Relaxed structures: Ga8PAs6Sb

Biaxial strain was applied to Ga8PAs6Sb in the (001) plane. Positive strain is tensile. Indices refer to the conventional cell of the ordered crystal (Pmm2). On the tetragonal axes of the simpler crystal in which P and As aren't told apart, (001) is of the type {001}. The atoms and the rest of the lattice relaxed, so that the only stress is the imposed one.

Ga8PAs6Sb (Pmm2), -2% biaxial strain in the (001) plane, relaxed in PBEsol (VASP):
{"group": "Pmm2", "cell": {"a": 7.896, "b": 7.9, "c": 5.771}, "sites": [["As", "1a", 0, 0, 0.2493], ["As", "1b", 0, 0.5, 0.2489], ["As", "4i", 0.2481, 0.2437, 0.7501], ["Ga", "2e", 0.2541, 0, 0.0113], ["Ga", "2f", 0.2407, 0.5, 0.9844], ["Ga", "2g", 0, 0.2465, 0.4976], ["Ga", "2h", 0.5, 0.2334, 0.5062], ["P", "1c", 0.5, 0, 0.2516], ["Sb", "1d", 0.5, 0.5, 0.2507]]}

Ga8PAs6Sb (Pmm2), -1% biaxial strain in the (001) plane, relaxed in PBEsol (VASP):
{"group": "Pmm2", "cell": {"a": 7.977, "b": 7.98, "c": 5.721}, "sites": [["As", "1a", 0, 0, 0.2492], ["As", "1b", 0, 0.5, 0.2491], ["As", "4i", 0.2482, 0.2439, 0.7501], ["Ga", "2e", 0.2539, 0, 0.0111], ["Ga", "2f", 0.2407, 0.5, 0.9847], ["Ga", "2g", 0, 0.2463, 0.4977], ["Ga", "2h", 0.5, 0.2334, 0.5061], ["P", "1c", 0.5, 0, 0.2514], ["Sb", "1d", 0.5, 0.5, 0.2509]]}

Ga8PAs6Sb (Pmm2), +1% biaxial strain in the (001) plane, relaxed in PBEsol (VASP):
{"group": "Pmm2", "cell": {"a": 8.138, "b": 8.142, "c": 5.617}, "sites": [["As", "1a", 0, 0, 0.2491], ["As", "1b", 0, 0.5, 0.2495], ["As", "4i", 0.2483, 0.2443, 0.7501], ["Ga", "2e", 0.2537, 0, 0.0107], ["Ga", "2f", 0.2407, 0.5, 0.9851], ["Ga", "2g", 0, 0.246, 0.498], ["Ga", "2h", 0.5, 0.2334, 0.5057], ["P", "1c", 0.5, 0, 0.2511], ["Sb", "1d", 0.5, 0.5, 0.251]]}

Ga8PAs6Sb (Pmm2), +2% biaxial strain in the (001) plane, relaxed in PBEsol (VASP):
{"group": "Pmm2", "cell": {"a": 8.219, "b": 8.222, "c": 5.565}, "sites": [["As", "1a", 0, 0, 0.2491], ["As", "1b", 0, 0.5, 0.2497], ["As", "4i", 0.2484, 0.2445, 0.7501], ["Ga", "2e", 0.2536, 0, 0.0106], ["Ga", "2f", 0.2407, 0.5, 0.9853], ["Ga", "2g", 0, 0.2459, 0.4981], ["Ga", "2h", 0.5, 0.2334, 0.5055], ["P", "1c", 0.5, 0, 0.2509], ["Sb", "1d", 0.5, 0.5, 0.251]]}

Ga8PAs6Sb (Pmm2), +2% biaxial strain in the (001) plane, other dimensions held, relaxed in PBEsol (VASP):
{"group": "Pmm2", "cell": {"a": 8.219, "b": 8.222, "c": 5.67}, "sites": [["As", "1a", 0, 0, 0.2493], ["As", "1b", 0, 0.5, 0.2492], ["As", "4i", 0.2484, 0.2444, 0.7501], ["Ga", "2e", 0.2536, 0, 0.0104], ["Ga", "2f", 0.2408, 0.5, 0.9856], ["Ga", "2g", 0, 0.246, 0.498], ["Ga", "2h", 0.5, 0.2335, 0.5055], ["P", "1c", 0.5, 0, 0.2514], ["Sb", "1d", 0.5, 0.5, 0.2509]]}
